Relaxed structures: Ga2AlP2Sb

The outermost plane of Sb on both faces of a (11-20) film of Ga2AlP2Sb was replaced by As or Bi. The film has 24 atoms in its cell. They relaxed, at the in-plane lattice that an earlier step gave it.

A (11-20) film of Ga2AlP2Sb, about 8 Å thick (on the ordered crystal's own axes), relaxed in PBEsol (VASP):
24
Lattice="9.8409 0 0 0 6.9468 0 0 0 19.016" pbc="T T F"
Sb 8.989 1.091 5.893
P 2.571 3.492 6.417
P 5.67 5.791 6.465
Ga 0.296 3.233 6.831
Ga 6.582 0.932 7.033
Al 3.455 5.547 7.129
Ga 0.081 0.203 8.233
Al 3.188 2.432 8.434
Ga 6.318 4.712 8.469
P 2.44 0.139 8.569
P 5.578 2.415 8.562
Sb 8.956 4.747 8.569
Sb 8.956 1.274 10.447
P 2.44 3.613 10.447
Ga 6.318 1.238 10.548
P 5.578 5.889 10.454
Al 3.188 5.906 10.582
Ga 0.081 3.676 10.783
Al 3.455 2.074 11.887
Ga 6.582 4.405 11.983
Ga 0.296 6.706 12.185
P 2.571 0.019 12.599
P 5.67 2.318 12.551
Sb 8.989 4.564 13.123

A (11-20) film of Ga2AlP2Sb, about 8 Å thick (on the ordered crystal's own axes), with As for the outermost Sb, relaxed in PBEsol (VASP):
24
Lattice="9.8409 0 0 0 6.9468 0 0 0 20.23" pbc="T T F"
As 8.992 1.111 6.754
P 2.535 3.478 7.03
P 5.688 5.824 7.08
Ga 0.255 3.157 7.469
Ga 6.68 0.941 7.681
Al 3.448 5.553 7.715
Ga 0.066 0.207 8.868
Al 3.189 2.422 9.036
Ga 6.309 4.731 9.083
Sb 8.944 4.748 9.144
P 2.434 0.133 9.172
P 5.585 2.431 9.152
Ga 6.309 1.257 11.147
Sb 8.944 1.274 11.086
P 2.434 3.606 11.058
P 5.585 5.904 11.078
Al 3.189 5.895 11.194
Ga 0.066 3.681 11.362
Al 3.448 2.079 12.515
Ga 6.68 4.414 12.549
Ga 0.255 6.63 12.761
P 5.688 2.35 13.15
P 2.535 0.004 13.2
As 8.992 4.585 13.476

A (11-20) film of Ga2AlP2Sb, about 8 Å thick (on the ordered crystal's own axes), with Bi for the outermost Sb, relaxed in PBEsol (VASP):
24
Lattice="9.8409 0 0 0 6.9468 0 0 0 20.23" pbc="T T F"
Bi 8.986 1.076 6.386
P 2.581 3.497 7.027
P 5.665 5.782 7.07
Ga 0.306 3.246 7.433
Ga 6.551 0.934 7.625
Al 3.459 5.545 7.749
Ga 0.083 0.209 8.827
Al 3.19 2.436 9.044
Ga 6.323 4.706 9.072
P 2.441 0.143 9.178
P 5.578 2.411 9.177
Sb 8.962 4.749 9.186
Sb 8.962 1.276 11.044
P 2.441 3.617 11.052
P 5.578 5.885 11.053
Ga 6.323 1.232 11.158
Al 3.19 5.909 11.186
Ga 0.083 3.683 11.403
Al 3.459 2.071 12.481
Ga 6.551 4.407 12.605
Ga 0.306 6.719 12.797
P 2.581 0.024 13.203
P 5.665 2.309 13.16
Bi 8.986 4.549 13.844
